Relaxed structures: Cd2HgSeTe2

In Cd2HgSeTe2, one Se atom in 6 was replaced by N, Cl or Bi. All runs used one cell of 36 atoms, in which the atoms and the lattice relaxed.

Cd2HgSeTe2 (Cm), relaxed in optPBE-vdW (VASP):
{"group": "Cm", "cell": {"a": 15.32, "b": 4.608, "c": 6.528, "beta": 115.18}, "sites": [["Cd", "2a", 0.1677, 0.5, 0.6473], ["Cd", "2a", 0.3252, 0, 0.3368], ["Hg", "2a", 0.0063, 0, 0.0155], ["Se", "2a", 0.1676, 0, 0.4222], ["Te", "2a", 0.0018, 0.5, 0.7464], ["Te", "2a", 0.3314, 0.5, 0.0818]]}

N substituting for Se in Cd2HgSeTe2 (Cm), 1 in 6, relaxed in r2SCAN (our DFT code):
36
Lattice="-4.7422 -6.7113 -5.7433 4.7422 -6.7113 5.7433 -5.4458 0 11.5083" pbc="T T T"
Se -4.752 -6.711 -0.475
Hg -7.41 -6.711 0.017
Te -0.648 -11.294 1.377
Te -0.648 -2.128 1.377
Te -0.635 -6.711 1.468
Cd -3.439 -6.711 1.839
Te -4.159 -8.944 3.401
Te -4.159 -4.479 3.401
Cd 0.608 -11.197 3.906
Cd 0.608 -2.226 3.906
Cd 0.664 -6.711 3.986
Cd -6.92 -8.561 4.18
Cd -6.92 -4.862 4.18
Se -0.003 -8.966 5.254
N -7.368 -6.711 5.263
Se -0.003 -4.457 5.254
Hg -9.515 -6.711 5.568
Hg -2.633 -8.943 5.777
Hg -2.633 -4.48 5.777
Cd -6.408 -6.711 7.217
Te -3.511 -6.711 7.243
Te -3.373 -11.197 7.327
Te -3.373 -2.225 7.327
Cd 1.3 -8.965 7.563
Cd 1.3 -4.458 7.563
Te -6.827 -8.883 9.046
Te -6.827 -4.54 9.046
Te 0.594 -6.711 9.102
Cd -2.178 -6.711 9.745
Se -2.701 -9.047 10.969
Se -2.701 -4.375 10.969
Hg -5.336 -8.984 11.469
Hg -5.336 -4.439 11.469
Cd -1.464 -8.937 13.3
Cd -1.464 -4.486 13.3
Te -2.01 -6.711 14.931

N substituting for Se in Cd2HgSeTe2 (Cm), 1 in 6, relaxed in PBEsol (our DFT code):
36
Lattice="-4.6953 -6.6455 -5.6885 4.6953 -6.6455 5.6885 -5.3922 0 11.3988" pbc="T T T"
Se -4.704 -6.645 -0.471
Hg -7.331 -6.645 0.022
Te -0.64 -11.182 1.363
Te -0.64 -2.109 1.363
Te -0.63 -6.645 1.455
Cd -3.406 -6.645 1.825
Te -4.125 -8.858 3.367
Te -4.125 -4.433 3.367
Cd 0.607 -11.086 3.867
Cd 0.664 -6.645 3.943
Cd 0.607 -2.205 3.867
Cd -6.856 -8.473 4.136
Cd -6.856 -4.818 4.136
Se -0.005 -8.878 5.202
N -7.311 -6.645 5.217
Se -0.005 -4.413 5.202
Hg -9.445 -6.645 5.543
Hg -2.609 -8.854 5.718
Hg -2.609 -4.437 5.718
Cd -6.342 -6.645 7.148
Te -3.482 -6.645 7.176
Te -3.34 -11.084 7.26
Te -3.34 -2.207 7.26
Cd 1.288 -8.875 7.489
Cd 1.288 -4.416 7.489
Te -6.755 -8.792 8.96
Te 0.593 -6.645 9.018
Te -6.755 -4.499 8.96
Cd -2.151 -6.645 9.646
Se -2.671 -8.962 10.86
Se -2.671 -4.329 10.86
Hg -5.276 -8.89 11.358
Hg -5.276 -4.401 11.358
Cd -1.449 -8.849 13.175
Cd -1.449 -4.442 13.175
Te -1.984 -6.645 14.793

N substituting for Se in Cd2HgSeTe2 (Cm), 1 in 6, relaxed in optPBE-vdW (VASP):
36
Lattice="-4.8136 -6.8108 -5.8304 4.8136 -6.8108 5.8304 -5.54 0 11.6929" pbc="T T T"
Se -4.829 -6.811 -0.479
Hg -7.542 -6.811 0.025
Te -0.665 -11.484 1.403
Te -0.665 -2.138 1.403
Te -0.65 -6.811 1.499
Cd -3.495 -6.811 1.869
Te -4.224 -9.076 3.45
Te -4.224 -4.545 3.45
Cd 0.62 -11.368 3.958
Cd 0.62 -2.254 3.958
Cd 0.665 -6.811 4.05
Cd -7.015 -8.686 4.238
Cd -7.015 -4.935 4.238
Se -0.001 -9.103 5.335
N -7.47 -6.811 5.347
Se -0.001 -4.518 5.335
Hg -9.664 -6.811 5.616
Hg -2.68 -9.068 5.873
Hg -2.68 -4.554 5.873
Cd -6.527 -6.811 7.347
Te -3.586 -6.811 7.373
Te -3.439 -11.359 7.454
Te -3.439 -2.262 7.454
Cd 1.317 -9.096 7.683
Cd 1.317 -4.525 7.683
Te -6.941 -9.013 9.198
Te 0.589 -6.811 9.237
Te -6.941 -4.609 9.198
Cd -2.218 -6.811 9.9
Se -2.744 -9.186 11.141
Se -2.744 -4.436 11.141
Hg -5.427 -9.13 11.673
Hg -5.427 -4.492 11.673
Cd -1.499 -9.076 13.514
Cd -1.499 -4.546 13.514
Te -2.065 -6.811 15.156

N substituting for Se in Cd2HgSeTe2 (Cm), 1 in 6, relaxed in HSE06 (our DFT code):
36
Lattice="-4.739 -6.696 -5.759 4.739 -6.696 5.759 -5.4551 0 11.5505" pbc="T T T"
Se -4.751 -6.696 -0.473
Hg -7.396 -6.696 0.023
Te -0.649 -11.251 1.384
Te -0.649 -2.141 1.384
Te -0.64 -6.696 1.471
Cd -3.447 -6.696 1.853
Te -4.163 -8.923 3.425
Te -4.163 -4.469 3.425
Cd 0.614 -11.169 3.916
Cd 0.614 -2.224 3.916
Cd 0.674 -6.696 3.987
Cd -6.933 -8.53 4.192
Cd -6.933 -4.862 4.192
Se -0.01 -8.943 5.273
N -7.405 -6.696 5.29
Se -0.01 -4.45 5.273
Hg -9.54 -6.696 5.654
Hg -2.632 -8.926 5.797
Hg -2.632 -4.466 5.797
Cd -6.414 -6.696 7.228
Te -3.38 -11.175 7.345
Te -3.511 -6.696 7.26
Te -3.38 -2.218 7.345
Cd 1.288 -8.944 7.588
Cd 1.288 -4.448 7.588
Te -6.826 -8.861 9.081
Te 0.598 -6.696 9.143
Te -6.826 -4.531 9.081
Cd -2.178 -6.696 9.763
Se -2.717 -9.023 11.008
Se -2.717 -4.37 11.008
Hg -5.339 -8.949 11.502
Hg -5.339 -4.443 11.502
Cd -1.477 -8.911 13.342
Cd -1.477 -4.481 13.342
Te -2.008 -6.696 14.99

Cl substituting for Se in Cd2HgSeTe2 (Cm), 1 in 6, relaxed in r2SCAN (our DFT code):
36
Lattice="-4.815 -6.9148 -5.8222 4.815 -6.9148 5.8222 -5.4464 0 11.5978" pbc="T T T"
Cd -4.189 -9.216 -1.771
Cd -4.189 -4.614 -1.771
Se -4.753 -6.915 -0.507
Hg -7.413 -6.915 -0.072
Te -0.633 -11.434 1.494
Te -0.669 -6.915 1.477
Te -0.633 -2.396 1.494
Cd -3.491 -6.915 1.834
Te -4.069 -9.203 3.414
Te -4.069 -4.627 3.414
Cd 0.585 -6.915 4.025
Cl -7.281 -6.915 5.221
Se 0.076 -9.224 5.329
Se 0.076 -4.605 5.329
Hg -2.57 -9.266 5.864
Hg 4.274 -6.915 5.924
Hg -2.57 -4.564 5.864
Te -3.381 -11.57 7.296
Te -3.325 -6.915 7.265
Te -3.381 -2.26 7.296
Cd -6.116 -6.915 7.633
Cd 1.349 -9.256 7.671
Cd 1.349 -4.574 7.671
Te -6.873 -9.205 9.071
Te -6.873 -4.625 9.071
Te 0.728 -6.915 9.165
Cd -2.006 -11.38 9.746
Cd -2.006 -2.449 9.746
Cd -2.045 -6.915 9.807
Se -2.696 -9.197 11.088
Se -2.696 -4.633 11.088
Hg -5.415 -9.162 11.515
Hg -5.415 -4.668 11.515
Cd -1.401 -9.234 13.41
Cd -1.401 -4.595 13.41
Te -2.094 -6.915 14.877

Cl substituting for Se in Cd2HgSeTe2 (Cm), 1 in 6, relaxed in PBEsol (our DFT code):
36
Lattice="-4.7609 -6.8413 -5.7588 4.7609 -6.8413 5.7588 -5.4164 0 11.4973" pbc="T T T"
Cd -4.142 -9.116 -1.748
Cd -4.142 -4.566 -1.748
Se -4.721 -6.841 -0.499
Hg -7.35 -6.841 -0.048
Te -0.64 -11.308 1.481
Te -0.666 -6.841 1.456
Te -0.64 -2.374 1.481
Cd -3.461 -6.841 1.816
Te -4.035 -9.104 3.383
Te -4.035 -4.578 3.383
Cd 0.578 -6.841 3.981
Cl -7.232 -6.841 5.189
Se 0.057 -9.126 5.269
Se 0.057 -4.557 5.269
Hg -2.559 -9.164 5.807
Hg -2.559 -4.519 5.807
Hg 4.241 -6.841 5.861
Te -3.366 -11.443 7.229
Te -3.31 -6.841 7.198
Te -3.366 -2.24 7.229
Cd 1.313 -9.152 7.594
Cd -6.071 -6.841 7.577
Cd 1.313 -4.53 7.594
Te -6.826 -9.106 9.008
Te -6.826 -4.576 9.008
Te 0.7 -6.841 9.079
Cd -2.003 -11.275 9.658
Cd -2.046 -6.841 9.713
Cd -2.003 -2.407 9.658
Se -2.688 -9.102 10.992
Se -2.688 -4.58 10.992
Hg -5.36 -9.068 11.415
Hg -5.36 -4.615 11.415
Cd -1.404 -9.14 13.298
Cd -1.404 -4.542 13.298
Te -2.098 -6.841 14.744

Cl substituting for Se in Cd2HgSeTe2 (Cm), 1 in 6, relaxed in optPBE-vdW (VASP):
36
Lattice="-4.8824 -7.0166 -5.914 4.8824 -7.0166 5.914 -5.5383 0 11.7935" pbc="T T T"
Cd -4.25 -9.355 -1.798
Cd -4.25 -4.679 -1.798
Se -4.818 -7.017 -0.515
Hg -7.53 -7.017 -0.081
Te -0.641 -11.601 1.522
Te -0.69 -7.017 1.517
Te -0.641 -2.432 1.522
Cd -3.557 -7.017 1.873
Te -4.131 -9.34 3.473
Te -4.131 -4.693 3.473
Cd 0.604 -7.017 4.092
Cl -7.419 -7.017 5.317
Se 0.075 -9.36 5.415
Se 0.075 -4.673 5.415
Hg -2.62 -9.409 5.977
Hg 4.406 -7.017 6.008
Hg -2.62 -4.624 5.977
Te -3.445 -11.75 7.428
Te -3.393 -7.017 7.393
Te -3.445 -2.283 7.428
Cd 1.368 -9.396 7.794
Cd -6.222 -7.017 7.765
Cd 1.368 -4.637 7.794
Te -6.994 -9.342 9.217
Te -6.994 -4.692 9.217
Te 0.728 -7.017 9.298
Cd -2.037 -11.532 9.901
Cd -2.037 -2.501 9.901
Cd -2.08 -7.017 9.962
Se -2.744 -9.325 11.279
Se -2.744 -4.708 11.279
Hg -5.519 -9.289 11.702
Hg -5.519 -4.744 11.702
Cd -1.433 -9.368 13.639
Cd -1.433 -4.665 13.639
Te -2.132 -7.017 15.126

Cl substituting for Se in Cd2HgSeTe2 (Cm), 1 in 6, relaxed in HSE06 (our DFT code):
36
Lattice="-4.8437 -6.881 -5.8271 4.8437 -6.881 5.8271 -5.5104 0 11.6337" pbc="T T T"
Cd -4.206 -9.163 -1.787
Cd -4.206 -4.599 -1.787
Se -4.822 -6.881 -0.499
Hg -7.482 -6.881 -0.051
Te -0.677 -11.381 1.5
Te -0.691 -6.881 1.463
Te -0.677 -2.381 1.5
Cd -3.52 -6.881 1.826
Te -4.117 -9.16 3.414
Te -4.117 -4.602 3.414
Cd 0.586 -6.881 4.001
Se 0.04 -9.181 5.328
Cl -7.303 -6.881 5.267
Se 0.04 -4.581 5.328
Hg -2.609 -9.208 5.849
Hg -2.609 -4.554 5.849
Hg 4.287 -6.881 5.939
Te -3.426 -11.498 7.311
Te -3.364 -6.881 7.289
Te -3.426 -2.263 7.311
Cd 1.322 -9.201 7.673
Cd -6.152 -6.881 7.69
Cd 1.322 -4.561 7.673
Te -6.937 -9.159 9.146
Te -6.937 -4.603 9.146
Te 0.704 -6.881 9.195
Cd -2.029 -11.319 9.754
Cd -2.074 -6.881 9.834
Cd -2.029 -2.443 9.754
Se -2.736 -9.159 11.143
Se -2.736 -4.603 11.143
Hg -5.422 -9.125 11.554
Hg -5.422 -4.637 11.554
Cd -1.415 -9.197 13.464
Cd -1.415 -4.564 13.464
Te -2.135 -6.881 14.946

Bi substituting for Se in Cd2HgSeTe2 (Cm), 1 in 6, relaxed in r2SCAN (our DFT code):
36
Lattice="-4.8648 -6.8872 -5.8593 4.8648 -6.8872 5.8593 -5.3653 0 11.5587" pbc="T T T"
Cd -4.184 -9.181 -1.864
Cd -4.184 -4.594 -1.864
Se -4.786 -6.887 -0.571
Hg -7.438 -6.887 -0.074
Hg 0.061 -9.233 0.099
Hg 0.061 -4.541 0.099
Te -0.646 -11.562 1.482
Te -0.696 -6.887 1.494
Te -0.646 -2.213 1.482
Cd -3.521 -6.887 1.758
Te -4.118 -9.195 3.284
Te -4.118 -4.579 3.284
Cd 0.588 -6.887 4.023
Se 0.063 -9.194 5.3
Bi -7.28 -6.887 5.275
Se 0.063 -4.58 5.3
Hg -10.081 -6.887 5.436
Hg -2.631 -9.175 5.698
Hg -2.631 -4.599 5.698
Te -3.349 -11.452 7.209
Te -3.349 -2.322 7.209
Te -3.205 -6.887 7.275
Cd 1.389 -9.17 7.614
Cd 1.389 -4.605 7.614
Cd -5.987 -6.887 7.801
Te -6.753 -9.219 9.198
Te 0.817 -6.887 9.195
Te -6.753 -4.556 9.198
Cd -2.067 -11.305 9.748
Cd -2.067 -2.469 9.748
Cd -1.941 -6.887 9.816
Se -2.64 -9.107 11.117
Se -2.64 -4.667 11.117
Cd -1.306 -9.203 13.421
Cd -1.306 -4.571 13.421
Te -2.022 -6.887 14.901

Bi substituting for Se in Cd2HgSeTe2 (Cm), 1 in 6, relaxed in PBEsol (our DFT code):
36
Lattice="-4.8042 -6.8067 -5.8099 4.8042 -6.8067 5.8099 -5.3413 0 11.4967" pbc="T T T"
Cd -4.142 -9.073 -1.837
Cd -4.142 -4.54 -1.837
Se -4.743 -6.807 -0.551
Hg -7.366 -6.807 -0.056
Te -0.657 -11.406 1.484
Te -0.683 -6.807 1.481
Te -0.657 -2.207 1.484
Cd -3.479 -6.807 1.755
Te -4.079 -9.086 3.276
Te -4.079 -4.528 3.276
Cd 0.6 -6.807 3.98
Bi -7.239 -6.807 5.23
Se 0.048 -9.08 5.265
Se 0.048 -4.534 5.265
Hg -10.018 -6.807 5.523
Hg -2.606 -9.054 5.668
Hg -2.606 -4.559 5.668
Te -3.339 -11.312 7.161
Te -3.212 -6.807 7.244
Te -3.339 -2.301 7.161
Cd 1.348 -9.056 7.565
Cd 1.348 -4.557 7.565
Cd -5.977 -6.807 7.737
Te -6.716 -9.108 9.15
Te 0.775 -6.807 9.142
Te -6.716 -4.505 9.15
Cd -2.052 -11.169 9.657
Cd -2.052 -2.445 9.657
Cd -1.959 -6.807 9.759
Se -2.639 -9.013 11.055
Se -2.639 -4.6 11.055
Hg -5.27 -9.116 11.569
Hg -5.27 -4.497 11.569
Cd -1.324 -9.089 13.349
Cd -1.324 -4.525 13.349
Te -2.007 -6.807 14.842

Bi substituting for Se in Cd2HgSeTe2 (Cm), 1 in 6, relaxed in optPBE-vdW (VASP):
36
Lattice="-4.9412 -6.9832 -5.9586 4.9412 -6.9832 5.9586 -5.4694 0 11.771" pbc="T T T"
Se -4.861 -6.983 -0.571
Hg -7.561 -6.983 -0.069
Hg 0.041 -9.375 0.11
Hg 0.041 -4.591 0.11
Te -0.667 -11.753 1.509
Te -0.71 -6.983 1.533
Te -0.667 -2.213 1.509
Cd -3.574 -6.983 1.794
Te -4.191 -9.326 3.343
Te -4.191 -4.641 3.343
Cd 0.677 -11.64 4.055
Cd 0.599 -6.983 4.095
Cd 0.677 -2.326 4.055
Se 0.061 -9.322 5.398
Bi -7.345 -6.983 5.374
Se 0.061 -4.644 5.398
Hg -10.184 -6.983 5.494
Hg -2.68 -9.293 5.803
Hg -2.68 -4.674 5.803
Te -3.429 -11.609 7.346
Te -3.429 -2.358 7.346
Te -3.276 -6.983 7.434
Cd 1.407 -9.287 7.749
Cd 1.407 -4.679 7.749
Cd -6.096 -6.983 7.982
Te -6.893 -9.353 9.37
Te 0.807 -6.983 9.364
Te -6.893 -4.613 9.37
Cd -2.105 -11.448 9.897
Cd -2.105 -2.518 9.897
Cd -1.985 -6.983 10.007
Se -2.706 -9.242 11.323
Se -2.706 -4.724 11.323
Cd -1.35 -9.329 13.663
Cd -1.35 -4.638 13.663
Te -2.077 -6.983 15.168

Bi substituting for Se in Cd2HgSeTe2 (Cm), 1 in 6, relaxed in HSE06 (our DFT code):
36
Lattice="-4.8599 -6.8852 -5.8551 4.8599 -6.8852 5.8551 -5.3973 0 11.5814" pbc="T T T"
Cd -4.182 -9.174 -1.86
Cd -4.182 -4.596 -1.86
Se -4.803 -6.885 -0.557
Hg -7.452 -6.885 -0.065
Te -0.654 -11.527 1.477
Te -0.707 -6.885 1.484
Te -0.654 -2.244 1.477
Cd -3.535 -6.885 1.779
Te -4.127 -9.191 3.316
Te -4.127 -4.579 3.316
Cd 0.591 -6.885 4.01
Se 0.052 -9.191 5.304
Bi -7.354 -6.885 5.28
Se 0.052 -4.579 5.304
Hg -10.161 -6.885 5.528
Hg -2.624 -9.181 5.725
Hg -2.624 -4.589 5.725
Te -3.364 -11.454 7.223
Te -3.364 -2.317 7.223
Te -3.226 -6.885 7.273
Cd 1.374 -9.174 7.628
Cd 1.374 -4.596 7.628
Cd -6.005 -6.885 7.786
Te -6.782 -9.206 9.206
Te 0.797 -6.885 9.203
Te -6.782 -4.565 9.206
Cd -2.077 -11.29 9.765
Cd -1.967 -6.885 9.818
Cd -2.077 -2.48 9.765
Se -2.67 -9.099 11.14
Se -2.67 -4.671 11.14
Hg -5.331 -9.209 11.653
Hg -5.331 -4.561 11.653
Cd -1.328 -9.194 13.448
Cd -1.328 -4.576 13.448
Te -2.046 -6.885 14.934
